Trigonal Sn4HgS5 from first principles

This crystal was built from Pb4HgS5 (R-3m) by replacing Pb by Sn.

r2SCAN: meta-GGA DFT (VASP), gave the structure
HSE06: hybrid DFT (VASP), at the r2SCAN geometry
PBEsol: plane-wave DFT (VASP), relaxed for itself
MACE-MPA-0: machine-learned potential, relaxed for itself

Computing times, on virtual CPUs of a shared Intel Xeon server
Method | k-points | One run
r2SCAN (VASP) | 9×9×9 | 4.4 min on 8 CPUs
PBEsol (VASP) | 9×9×9 | 3.1 min on 4 CPUs
TASK (VASP) | 9×9×9 | 9.5 min on 6 CPUs
HSE06 (VASP) | 5×5×5 | 63 min on 16 CPUs
MACE-MPA-0 | n/a | under 1 s on 1 CPU
One run is the wall time to compute the 10-atom cell from scratch, at fixed geometry with those k-points, plus any analysis of its bands, orbitals and charges, which differs between methods.

A machine-learned potential finds that this structure, once disturbed, distorts and gains at least 26 meV per atom. Spin-orbit coupling is left out of the properties listed below, though the crystal holds Hg. The formation energy's elemental references include the S8 molecule.

data_Sn4HgS5
_symmetry_space_group_name_H-M 'R-3m'
_symmetry_Int_Tables_number 166
_cell_length_a 4.09
_cell_length_b 4.09
_cell_length_c 49.282
_cell_angle_alpha 90
_cell_angle_beta 90
_cell_angle_gamma 120
loop_
_atom_site_label
_atom_site_fract_x
_atom_site_fract_y
_atom_site_fract_z
S1 0 0 0.5
S2 0 0 0.0986
S3 0 0 0.3016
Hg1 0 0 0
Sn1 0 0 0.2009
Sn2 0 0 0.3975

Sn has 6 S at 2.85 to 2.91 Å; Hg has 6 S at 2.83 Å.

At 0 K, MACE-MPA-0 finds it unstable against strain.

Method | Band gap (eV) | Formation energy (eV/atom) | Volume per atom (Å³)
r2SCAN | 0.00 | −0.329 | 23.80
HSE06 | 0.26 | n/a | n/a
PBEsol | 0.00 | −0.374 | 23.01
MACE-MPA-0 | n/a | −0.326 | 24.23

It has no band gap in r2SCAN. LMBJ in the program VASP has no result, as it failed a test of convergence.